Relaxed structures: PtS

Hydrostatic pressure was applied to PtS. The atoms and the lattice relaxed at each pressure.

PtS (P42/mmc), relaxed in PW91 (SIESTA):
{"group": "P4_2/mmc", "cell": {"a": 3.524, "c": 6.183}, "sites": [["Pt", "2c", 0, 0.5, 0], ["S", "2e", 0, 0, 0.25]]}

PtS (P42/mmc), at 4 GPa, relaxed in r2SCAN (VASP):
{"group": "P4_2/mmc", "cell": {"a": 3.449, "c": 6.108}, "sites": [["Pt", "2c", 0, 0.5, 0], ["S", "2e", 0, 0, 0.25]]}

PtS (P42/mmc), at 4 GPa, relaxed in PBEsol (Quantum ESPRESSO):
{"group": "P4_2/mmc", "cell": {"a": 3.422, "c": 6.07}, "sites": [["Pt", "2c", 0, 0.5, 0], ["S", "2e", 0, 0, 0.25]]}

PtS (P42/mmc), at 4 GPa, relaxed in PW91 (SIESTA):
{"group": "P4_2/mmc", "cell": {"a": 3.468, "c": 6.185}, "sites": [["Pt", "2c", 0, 0.5, 0], ["S", "2e", 0, 0, 0.25]]}

PtS (P42/mmc), at 8 GPa, relaxed in r2SCAN (VASP):
{"group": "P4_2/mmc", "cell": {"a": 3.407, "c": 6.106}, "sites": [["Pt", "2c", 0, 0.5, 0], ["S", "2e", 0, 0, 0.25]]}

PtS (P42/mmc), at 8 GPa, relaxed in PBEsol (Quantum ESPRESSO):
{"group": "P4_2/mmc", "cell": {"a": 3.378, "c": 6.08}, "sites": [["Pt", "2c", 0, 0.5, 0], ["S", "2e", 0, 0, 0.25]]}

PtS (P42/mmc), at 8 GPa, relaxed in PW91 (SIESTA):
{"group": "P4_2/mmc", "cell": {"a": 3.416, "c": 6.196}, "sites": [["Pt", "2c", 0, 0.5, 0], ["S", "2e", 0, 0, 0.25]]}

PtS (P42/mmc), at 16 GPa, relaxed in r2SCAN (VASP):
{"group": "P4_2/mmc", "cell": {"a": 3.329, "c": 6.118}, "sites": [["Pt", "2c", 0, 0.5, 0], ["S", "2e", 0, 0, 0.25]]}

PtS (P42/mmc), at 16 GPa, relaxed in PBEsol (Quantum ESPRESSO):
{"group": "P4_2/mmc", "cell": {"a": 3.295, "c": 6.111}, "sites": [["Pt", "2c", 0, 0.5, 0], ["S", "2e", 0, 0, 0.25]]}

PtS (P42/mmc), at 16 GPa, relaxed in PW91 (SIESTA):
{"group": "P4_2/mmc", "cell": {"a": 3.328, "c": 6.219}, "sites": [["Pt", "2c", 0, 0.5, 0], ["S", "2e", 0, 0, 0.25]]}
